Relaxed structures: BaLa3

Films of BaLa3 with (110) faces were cut to different thicknesses. Each has the bulk's composition, and bare surfaces. The in-plane lattice was held at the bulk's, and all atoms relaxed.

BaLa3 (P4/mmm), relaxed in r2SCAN:
{"group": "P4/mmm", "cell": {"a": 3.822, "c": 11.437}, "sites": [["Ba", "1a", 0, 0, 0], ["La", "1b", 0, 0, 0.5], ["La", "2h", 0.5, 0.5, 0.2857]]}

BaLa3 (P4/mmm), relaxed in PBEsol:
{"group": "P4/mmm", "cell": {"a": 3.703, "c": 10.979}, "sites": [["Ba", "1a", 0, 0, 0], ["La", "1b", 0, 0, 0.5], ["La", "2h", 0.5, 0.5, 0.2816]]}

BaLa3 (P4/mmm), relaxed in r2SCAN+SOC:
{"group": "P4/mmm", "cell": {"a": 3.824, "c": 11.437}, "sites": [["Ba", "1a", 0, 0, 0], ["La", "1b", 0, 0, 0.5], ["La", "2h", 0.5, 0.5, 0.2855]]}

The (110) surface of BaLa3 (P4/mmm), 5.2 Å film, relaxed in r2SCAN:
8
Lattice="11.439 0 0 0 5.405 0 0 0 15.6213" pbc="T T F"
Ba 0 2.702 5.998
La 5.72 2.702 6.43
La 3.14 0 6.812
La 8.299 0 6.812
La 3.14 2.702 8.809
La 8.299 2.702 8.809
La 5.72 0 9.191
Ba 0 0 9.624

The (110) surface of BaLa3 (P4/mmm), 5.2 Å film, relaxed in PBEsol:
8
Lattice="10.9795 0 0 0 5.2363 0 0 0 15.6213" pbc="T T F"
Ba 0 2.618 6.027
La 5.49 2.618 6.429
La 3.009 0 6.818
La 7.97 0 6.818
La 3.009 2.618 8.803
La 7.97 2.618 8.803
La 5.49 0 9.192
Ba 0 0 9.594

The (110) surface of BaLa3 (P4/mmm), 5.2 Å film, relaxed in r2SCAN+SOC:
8
Lattice="11.4392 0 0 0 5.4074 0 0 0 15.6213" pbc="T T F"
Ba 0 2.704 5.998
La 5.72 2.704 6.429
La 3.139 0 6.811
La 8.301 0 6.811
La 3.139 2.704 8.811
La 8.301 2.704 8.811
La 5.72 0 9.192
Ba 0 0 9.624

The (110) surface of BaLa3 (P4/mmm), 7.9 Å film, relaxed in r2SCAN:
12
Lattice="11.439 0 0 0 5.405 0 0 0 18.2426" pbc="T T F"
Ba 0 2.702 5.811
La 3.21 0 6.812
La 8.23 0 6.812
La 5.72 2.702 6.777
Ba 0 0 9.121
La 5.72 0 9.121
La 3.296 2.702 9.121
La 8.143 2.702 9.121
La 3.21 0 11.43
La 8.23 0 11.43
La 5.72 2.702 11.465
Ba 0 2.702 12.431

The (110) surface of BaLa3 (P4/mmm), 7.9 Å film, relaxed in PBEsol:
12
Lattice="10.9795 0 0 0 5.2363 0 0 0 18.2426" pbc="T T F"
Ba 0 2.618 5.948
La 3.044 0 6.845
La 7.936 0 6.845
La 5.49 2.618 6.839
Ba 0 0 9.121
La 5.49 0 9.121
La 3.046 2.618 9.121
La 7.934 2.618 9.121
La 3.044 0 11.397
La 7.936 0 11.397
La 5.49 2.618 11.403
Ba 0 2.618 12.294

The (110) surface of BaLa3 (P4/mmm), 7.9 Å film, relaxed in r2SCAN+SOC:
12
Lattice="11.4392 0 0 0 5.4074 0 0 0 18.2426" pbc="T T F"
Ba 0 2.704 5.81
La 3.208 0 6.809
La 8.231 0 6.809
La 5.72 2.704 6.773
Ba 0 0 9.121
La 5.72 0 9.121
La 3.294 2.704 9.121
La 8.146 2.704 9.121
La 3.208 0 11.434
La 8.231 0 11.434
La 5.72 2.704 11.47
Ba 0 2.704 12.433

The (110) surface of BaLa3 (P4/mmm), 10.5 Å film, relaxed in r2SCAN:
16
Lattice="11.439 0 0 0 5.405 0 0 0 20.8639" pbc="T T F"
Ba 0 2.702 5.835
La 3.225 0 6.797
La 8.214 0 6.797
La 5.72 2.702 6.776
Ba 0 0 8.983
La 3.221 2.702 9.166
La 8.218 2.702 9.166
La 5.72 0 9.258
La 5.72 2.702 11.606
La 3.221 0 11.698
La 8.218 0 11.698
Ba 0 2.702 11.881
La 5.72 0 14.087
La 3.225 2.702 14.067
La 8.214 2.702 14.067
Ba 0 0 15.029

The (110) surface of BaLa3 (P4/mmm), 10.5 Å film, relaxed in PBEsol:
16
Lattice="10.9795 0 0 0 5.2363 0 0 0 20.8639" pbc="T T F"
Ba 0 2.618 5.892
La 3.154 0 6.733
La 7.826 0 6.733
La 5.49 2.618 6.919
Ba 0 0 8.986
La 3.032 2.618 9.188
La 7.948 2.618 9.188
La 5.49 0 9.293
La 5.49 2.618 11.571
La 3.032 0 11.676
La 7.948 0 11.676
Ba 0 2.618 11.878
La 5.49 0 13.945
La 3.154 2.618 14.131
La 7.826 2.618 14.131
Ba 0 0 14.972

The (110) surface of BaLa3 (P4/mmm), 10.5 Å film, relaxed in r2SCAN+SOC:
16
Lattice="11.4392 0 0 0 5.4074 0 0 0 20.8639" pbc="T T F"
Ba 0 2.704 5.828
La 3.229 0 6.783
La 8.211 0 6.783
La 5.72 2.704 6.773
Ba 0 0 8.977
La 3.216 2.704 9.166
La 8.224 2.704 9.166
La 5.72 0 9.253
La 5.72 2.704 11.611
La 3.216 0 11.698
La 8.224 0 11.698
Ba 0 2.704 11.887
La 5.72 0 14.091
La 3.229 2.704 14.081
La 8.211 2.704 14.081
Ba 0 0 15.036

The (110) surface of BaLa3 (P4/mmm), 13.1 Å film, relaxed in r2SCAN:
20
Lattice="11.439 0 0 0 5.405 0 0 0 23.4852" pbc="T T F"
Ba 0 2.702 5.697
La 3.341 0 6.606
La 8.098 0 6.606
La 5.72 2.702 6.792
Ba 0 0 8.844
La 5.72 0 9.176
La 3.27 2.702 9.161
La 8.169 2.702 9.161
La 3.148 0 11.743
La 8.291 0 11.743
Ba 0 2.702 11.743
La 5.72 2.702 11.743
La 5.72 0 14.31
La 3.27 2.702 14.325
La 8.169 2.702 14.325
Ba 0 0 14.641
La 5.72 2.702 16.693
La 3.341 0 16.879
La 8.098 0 16.879
Ba 0 2.702 17.788

The (110) surface of BaLa3 (P4/mmm), 13.1 Å film, relaxed in PBEsol:
20
Lattice="10.9795 0 0 0 5.2363 0 0 0 23.4852" pbc="T T F"
Ba 0 2.618 5.892
La 3.198 0 6.708
La 7.781 0 6.708
La 5.49 2.618 6.92
Ba 0 0 8.967
La 3.063 2.618 9.196
La 7.917 2.618 9.196
La 5.49 0 9.271
La 2.983 0 11.743
La 7.997 0 11.743
Ba 0 2.618 11.743
La 5.49 2.618 11.743
La 5.49 0 14.214
La 3.063 2.618 14.289
La 7.917 2.618 14.289
Ba 0 0 14.518
La 5.49 2.618 16.565
La 3.198 0 16.777
La 7.781 0 16.777
Ba 0 2.618 17.593

The (110) surface of BaLa3 (P4/mmm), 13.1 Å film, relaxed in r2SCAN+SOC:
20
Lattice="11.4392 0 0 0 5.4074 0 0 0 23.4852" pbc="T T F"
Ba 0 2.704 5.686
La 3.354 0 6.581
La 8.085 0 6.581
La 5.72 2.704 6.797
Ba 0 0 8.832
La 5.72 0 9.183
La 3.263 2.704 9.15
La 8.176 2.704 9.15
La 3.143 0 11.743
La 8.297 0 11.743
Ba 0 2.704 11.743
La 5.72 2.704 11.743
La 5.72 0 14.303
La 3.263 2.704 14.335
La 8.176 2.704 14.335
Ba 0 0 14.653
La 5.72 2.704 16.689
La 3.354 0 16.904
La 8.085 0 16.904
Ba 0 2.704 17.8
